InGa6As5P2 (Imm2)

InGa6As5P2 was built from InGa6As5Sb2 (Imm2; itself made from GaAs by substitution) by replacing Sb by P.

The geometry is from r2SCAN (VASP, 450 eV cutoff) under symmetry constraints. Single-point runs followed with the hybrid HSE06 (VASP). Values from PBEsol (VASP) follow a separate relaxation.

Computing times, on virtual CPUs of a shared Intel Xeon server
Method | k-points | One run
r2SCAN (VASP) | 7×7×7 | 4.6 min on 16 CPUs
PBEsol (VASP) | 7×7×7 | 5.9 min on 8 CPUs
HLE17 (VASP) | 7×7×7 | 10 min on 6 CPUs
HSE06 (VASP) | 4×4×4 | 84 min on 16 CPUs
One run is the wall time to compute the 14-atom cell from scratch, at fixed geometry with those k-points, plus any analysis of its bands, orbitals and charges, which differs between methods.

The formation energy's elemental references include orthorhombic P.

The crystal is orthorhombic, Imm2 (No. 44), with a = 4.004 Å, b = 4.011 Å, c = 39.788 Å. Its sites are Ga 2a (0, 0, 0.0014), 2a (0, 0, 0.4301), 2a (0, 0, 0.8588), 2a (0, 0, 0.2875), 2a (0, 0, 0.1389), 2a (0, 0, 0.5726); As 2b (0, 1/2, 0.3945), 2b (1/2, 0, 0.3232), 2b (0, 1/2, 0.2522), 2b (1/2, 0, 0.0370), 2b (1/2, 0, 0.4658); In 2a (0, 0, 0.7106); P 2b (1/2, 0, 0.1717), 2b (0, 1/2, 0.1057). In has 2 As at 2.60 and 2 P at 2.53 Å.

Band gap (eV): r2SCAN gives 0.96, HSE06 gives 1.39, PBEsol gives 0.49
Formation energy (eV/atom): r2SCAN gives −0.446, PBEsol gives −0.304
Volume per atom (Å³): r2SCAN gives 22.82, PBEsol gives 22.65
Harmonic-mean electron mass (m_e): r2SCAN gives 0.063, PBEsol gives 0.038
Harmonic-mean hole mass (m_e): r2SCAN gives 0.15, PBEsol gives 0.09

In r2SCAN the gap is direct; the valence edge is mainly As p; the conduction edge is mainly Ga s and As s.

At 0 K, the machine-learned potential PET-MAD-S 1.6 finds no imaginary vibration in a supercell of 56 atoms.